Cubic Ba2CaUO6 from first principles

This crystal was modelled from Ba2SrUO6 (Fm-3m) by replacing Sr by Ca.

How was it computed?
The geometry is from HSE06 (our DFT code, 420 eV cutoff) under symmetry constraints. Values from r2SCAN (our DFT code) and the machine-learned potential MACE-MPA-0 follow a separate relaxation.

Computing times, on virtual CPUs of a shared AMD EPYC server
Method | k-points | One run
HSE06 (our DFT code) | 5×5×5 | 98 s on 2 CPUs
HSE06 (VASP) | 3×3×3 | not given
r2SCAN (our DFT code) | 5×5×5 | 9.7 s on 1 CPU
LAK (VASP) | 5×5×5 | not given
mTASK (VASP) | 5×5×5 | not given
r2SCAN0 (VASP) | 3×3×3 | not given
HSE06+BSE (VASP) | 5×5×5 | not given
MACE-MPA-0 | n/a | under 1 s on 1 CPU
One run is the wall time to compute the 10-atom cell from scratch, at fixed geometry with those k-points, plus any analysis of its bands, orbitals and charges, which differs between methods. Semilocal runs correct the energies, forces and stresses of HSE06 (VASP) for a coarse k-mesh, and a single run's time leaves them out. The time of a method with +BSE in its name includes its semilocal bands and screening, but not the run whose gap it borrows.

A machine-learned potential finds that this structure, once disturbed, distorts and gains at least 27 meV per atom. Spin-orbit coupling is left out of the properties listed below, though it is strong in a 5f shell. Spin-orbit coupling splits 5f bands by about 1 eV, so the gaps, masses and densities of states of a method without it are rough.

What does the calculation predict?
Band gap (eV): HSE06 gives 4.23, r2SCAN gives 2.46
Formation energy (eV/atom): HSE06 gives −3.231, r2SCAN gives −3.368, MACE-MPA-0 gives −3.264
Volume per atom (Å³): HSE06 gives 16.37, r2SCAN gives 16.46, MACE-MPA-0 gives 16.94
Bulk modulus (GPa): MACE-MPA-0 gives 97
Harmonic-mean hole mass (m_e): HSE06 gives 1.77
Shear modulus (GPa): MACE-MPA-0 gives 47

In HSE06 the gap is nearly direct.

What is known of its stability?
At 0 K, PBEsol in our DFT code finds it unstable, with imaginary vibration at the zone centre (down to 154i cm⁻¹).

Where are the atoms?
The crystal is cubic (Fm-3m). Its primitive cell in POSCAR format:
Ba2CaUO6
1.0
0 4.3416 4.3416
4.3416 0 4.3416
4.3416 4.3416 0
O Ca Ba U
6 1 2 1
Direct
0.7629 0.7629 0.2371
0.2371 0.7629 0.2371
0.7629 0.2371 0.2371
0.2371 0.2371 0.7629
0.7629 0.2371 0.7629
0.2371 0.7629 0.7629
0.5 0.5 0.5
0.75 0.75 0.75
0.25 0.25 0.25
0 0 0

Ca has 6 O at 2.28 Å; U has 6 O at 2.06 Å.